Tetragonal KYSi2O6 from first principles

KYSi2O6 was modelled from CsLaSn2O6 (I-42m; itself made from BaPbO3 by substitution) by replacing La by Y, then replacing Cs by K, then replacing Sn by Si.

Method
The geometry is from PBEsol (GPAW, 800 eV cutoff) under symmetry constraints. Values from the machine-learned potential MACE-MPA-0+D3(BJ) follow a separate relaxation.

Computing times, on virtual CPUs of a shared server
Method | k-points | One run
PBEsol (GPAW) | 7×7×7 | 5.5 min on 2 CPUs
MACE-MPA-0+D3(BJ) | n/a | under 1 s on 1 CPU
One run is the wall time to compute the 10-atom cell from scratch, at fixed geometry with those k-points, plus any analysis of its bands, orbitals and charges, which differs between methods.

Structure
The crystal is tetragonal (I-42m). Its primitive cell in extended XYZ format, in Å:
10
Lattice="-2.5363 2.5363 3.653 2.5363 -2.5363 3.653 2.5363 2.5363 -3.653" pbc="T T T"
O 1.119 1.119 1.914
O -1.119 1.119 5.392
O 1.119 -1.119 5.392
O 1.417 1.417 -1.739
O 0 2.536 0
O 2.536 0 0
Si 0 2.536 1.827
Si 2.536 0 1.827
K 0 0 0
Y 0 0 3.653

Stability
At 0 K, MACE-MPA-0+D3(BJ) finds no imaginary vibration in a supercell of 80 atoms.

Properties
Method | Band gap (eV) | Formation energy (eV/atom) | Volume per atom (Å³) | Bulk modulus (GPa)
PBEsol | 3.67 | −2.692 | 9.40 | n/a
MACE-MPA-0+D3(BJ) | n/a | −2.861 | 9.40 | 228

In PBEsol the gap is direct; the valence edge is mainly O p; the conduction edge is mainly Si s and O s.